Relaxed structures: Ti4AlSiN2

In Ti4AlSiN2, every Ti atom was replaced by Zr, Nb or Mo. Each began in the structure of Ti4AlSiN2, and the atoms and the lattice relaxed within its symmetry.

Zr4AlSiN2 (P-6m2), relaxed in PBEsol:
{"group": "P-6m2", "cell": {"a": 3.217, "c": 13.913}, "sites": [["Al", "1a", 0, 0, 0], ["N", "2i", "2/3", "1/3", 0.2568], ["Si", "1d", "1/3", "2/3", 0.5], ["Zr", "2g", 0, 0, 0.349], ["Zr", "2h", "1/3", "2/3", 0.1667]]}

Nb4AlSiN2 (P-6m2), relaxed in PBEsol:
{"group": "P-6m2", "cell": {"a": 3.008, "c": 13.768}, "sites": [["Al", "1a", 0, 0, 0], ["N", "2i", "2/3", "1/3", 0.2576], ["Nb", "2g", 0, 0, 0.3525], ["Nb", "2h", "1/3", "2/3", 0.163], ["Si", "1d", "1/3", "2/3", 0.5]]}

Mo4AlSiN2 (P-6m2), relaxed in PBEsol:
{"group": "P-6m2", "cell": {"a": 2.872, "c": 13.84}, "sites": [["Al", "1a", 0, 0, 0], ["Mo", "2g", 0, 0, 0.3551], ["Mo", "2h", "1/3", "2/3", 0.1604], ["N", "2i", "2/3", "1/3", 0.2566], ["Si", "1d", "1/3", "2/3", 0.5]]}

Mo4AlSiN2 (P-6m2), held on the lattice of Ti4AlSiN2, relaxed in r2SCAN:
{"group": "P-6m2", "cell": {"a": 2.974, "c": 13.212}, "sites": [["Al", "1a", 0, 0, 0], ["Mo", "2g", 0, 0, 0.3579], ["Mo", "2h", "1/3", "2/3", 0.1633], ["N", "2i", "2/3", "1/3", 0.2586], ["Si", "1d", "1/3", "2/3", 0.5]]}

Mo4AlSiN2 (P-6m2), held on the lattice of Ti4AlSiN2, relaxed in PBEsol:
{"group": "P-6m2", "cell": {"a": 2.957, "c": 13.144}, "sites": [["Al", "1a", 0, 0, 0], ["Mo", "2g", 0, 0, 0.3523], ["Mo", "2h", "1/3", "2/3", 0.1645], ["N", "2i", "2/3", "1/3", 0.2572], ["Si", "1d", "1/3", "2/3", 0.5]]}
